Relaxed structures: CdZnCl4

Sheets with different numbers of (100) layers were taken from layered CdZnCl4, stacked as in the bulk. Indices refer to the conventional cell of the ordered crystal (C2/m). On the hexagonal axes of the simpler crystal in which Zn and Cd aren't told apart, (100) is of the type {0001}. Each sheet stands free in vacuum, and its atoms and in-plane lattice relaxed.

CdZnCl4 (C2/m), relaxed in PBE+D3(BJ) (Quantum ESPRESSO):
{"group": "C2/m", "cell": {"a": 11.879, "b": 3.695, "c": 6.464, "beta": 100.89}, "sites": [["Cd", "2a", 0, 0, 0], ["Cl", "4i", 0.1182, 0, 0.389], ["Cl", "4i", 0.1229, 0.5, 0.8549], ["Zn", "2d", 0, 0.5, 0.5]]}

A sheet of CdZnCl4 (C2/m), 1 layer, relaxed in PBE+D3(BJ) (Quantum ESPRESSO):
6
Lattice="6.4503 0 0 0 3.6907 0 0 0 15.8704" pbc="T T F"
Cl 2.244 0 6.543
Cl 5.239 1.845 6.493
Cd 0 0 7.935
Zn 3.225 1.845 7.935
Cl 4.206 0 9.328
Cl 1.211 1.845 9.378

A sheet of CdZnCl4 (C2/m), 2 layers, relaxed in PBE+D3(BJ) (Quantum ESPRESSO):
12
Lattice="6.4503 0 0 0 3.6888 0 0 0 21.6843" pbc="T T F"
Cl 2.237 0 6.52
Cl 5.24 1.844 6.472
Cd 6.447 0 7.92
Zn 3.223 1.844 7.91
Cl 4.2 0 9.295
Cl 1.212 1.844 9.353
Cl 6.358 0 12.331
Cl 3.37 1.844 12.389
Zn 4.347 0 13.774
Cd 1.123 1.844 13.765
Cl 2.33 0 15.212
Cl 5.332 1.844 15.164
